Relaxed structures: MoSTe

The amount of N in MoSTe was varied, by putting it in place of one S atom (site 4 of 4) in cells of 36 and 12 atoms. In each cell the atoms and the lattice relaxed.

N substituting for S (site 4 of 4) in MoSTe (P3m1), 8.33% N, relaxed in rVV10:
{"group": "P31m", "cell": {"a": 5.868, "c": 26.526}, "sites": [["Mo", "1a", 0, 0, 0.3917], ["Mo", "1a", 0, 0, 0.8636], ["Mo", "2b", "1/3", "2/3", 0.3916], ["Mo", "2b", "1/3", "2/3", 0.8632], ["Mo", "3c", 0, 0.6667, 0.1408], ["Mo", "3c", 0, 0.6902, 0.6185], ["N", "1a", 0, 0, 0.655], ["S", "1a", 0, 0, 0.1969], ["S", "1a", 0, 0, 0.5543], ["S", "2b", "1/3", "2/3", 0.1969], ["S", "2b", "1/3", "2/3", 0.563], ["S", "2b", "1/3", "2/3", 0.6752], ["S", "3c", 0, 0.6664, 0.4473], ["Te", "1a", 0, 0, 0.0679], ["Te", "2b", "1/3", "2/3", 0.0679], ["Te", "3c", 0, 0.6662, 0.9351], ["Te", "3c", 0, 0.6667, 0.3186], ["Te", "3c", 0, 0.6679, 0.7913]]}

N substituting for S (site 4 of 4) in MoSTe (P3m1), 25% N, spin-polarized, relaxed in rVV10:
12
Lattice="3.3596 0 0 -1.6798 2.9095 0 0 0 26.015" pbc="T T T"
Te 1.68 0.97 1.69
Mo 0 1.94 3.636
S 1.68 0.97 5.133
Te 0 1.94 8.368
Mo 1.68 0.97 10.316
S 0 1.94 11.805
S 1.68 0.97 14.746
Mo 0 1.94 16.387
N 1.68 0.97 17.257
Te 0 1.94 20.327
Mo 1.68 0.97 22.254
Te 0 1.94 24.171
